Relaxed structures: Mo4S7Se

Biaxial strain was applied to Mo4S7Se in the (001) plane. Positive strain is tensile. Indices refer to the conventional cell of the ordered crystal (Pm). On the hexagonal axes of the simpler crystal in which S and Se aren't told apart, (001) is of the type {0001}. The atoms and the rest of the lattice relaxed, so that the only stress is the imposed one.

Mo4S7Se (Pm), -1.5% biaxial strain in the (001) plane, relaxed in PBE+D3(BJ) (VASP):
{"group": "Pm", "cell": {"a": 5.397, "b": 3.118, "c": 12.238, "beta": 90.02}, "sites": [["Mo", "1a", 0.1666, 0, 0.2518], ["Mo", "1a", 0.8358, 0, 0.7457], ["Mo", "1b", 0.3314, 0.5, 0.7459], ["Mo", "1b", 0.6663, 0.5, 0.2516], ["S", "1a", 0.167, 0, 0.8746], ["S", "1a", 0.1672, 0, 0.6165], ["S", "1a", 0.8329, 0, 0.3805], ["S", "1a", 0.8337, 0, 0.1231], ["S", "1b", 0.3322, 0.5, 0.1228], ["S", "1b", 0.3334, 0.5, 0.3806], ["S", "1b", 0.6665, 0.5, 0.6185], ["Se", "1b", 0.667, 0.5, 0.8884]]}

Mo4S7Se (Pm), -3% biaxial strain in the (001) plane, relaxed in PBE+D3(BJ) (VASP):
{"group": "Pm", "cell": {"a": 5.315, "b": 3.07, "c": 12.308, "beta": 90.02}, "sites": [["Mo", "1a", 0.1664, 0, 0.7481], ["Mo", "1a", 0.8356, 0, 0.2543], ["Mo", "1b", 0.332, 0.5, 0.2542], ["Mo", "1b", 0.6661, 0.5, 0.7484], ["S", "1a", 0.1669, 0, 0.1248], ["S", "1a", 0.1676, 0, 0.384], ["S", "1a", 0.8325, 0, 0.6188], ["S", "1a", 0.8338, 0, 0.8775], ["S", "1b", 0.3322, 0.5, 0.8778], ["S", "1b", 0.333, 0.5, 0.6187], ["S", "1b", 0.667, 0.5, 0.3824], ["Se", "1b", 0.6669, 0.5, 0.1108]]}

Mo4S7Se (Pm), -4.5% biaxial strain in the (001) plane, relaxed in PBE+D3(BJ) (VASP):
{"group": "Pm", "cell": {"a": 5.232, "b": 3.023, "c": 12.382, "beta": 90.01}, "sites": [["Mo", "1a", 0.1667, 0, 0.748], ["Mo", "1a", 0.835, 0, 0.2544], ["Mo", "1b", 0.3322, 0.5, 0.2542], ["Mo", "1b", 0.6663, 0.5, 0.7484], ["S", "1a", 0.1667, 0, 0.1243], ["S", "1a", 0.1672, 0, 0.3847], ["S", "1a", 0.8328, 0, 0.6181], ["S", "1a", 0.834, 0, 0.8781], ["S", "1b", 0.3323, 0.5, 0.8784], ["S", "1b", 0.3333, 0.5, 0.618], ["S", "1b", 0.6668, 0.5, 0.3833], ["Se", "1b", 0.6668, 0.5, 0.1101]]}

Mo4S7Se (Pm), -4.5% biaxial strain in the (001) plane, other dimensions held, relaxed in PBE+D3(BJ) (VASP):
{"group": "Pm", "cell": {"a": 5.232, "b": 3.023, "c": 12.171, "beta": 90.02}, "sites": [["Mo", "1a", 0.1667, 0, 0.252], ["Mo", "1a", 0.8351, 0, 0.7455], ["Mo", "1b", 0.3321, 0.5, 0.7458], ["Mo", "1b", 0.6662, 0.5, 0.2516], ["S", "1a", 0.1669, 0, 0.8779], ["S", "1a", 0.1672, 0, 0.6133], ["S", "1a", 0.8329, 0, 0.3839], ["S", "1a", 0.834, 0, 0.1199], ["S", "1b", 0.332, 0.5, 0.1195], ["S", "1b", 0.3335, 0.5, 0.384], ["S", "1b", 0.6666, 0.5, 0.6147], ["Se", "1b", 0.667, 0.5, 0.892]]}
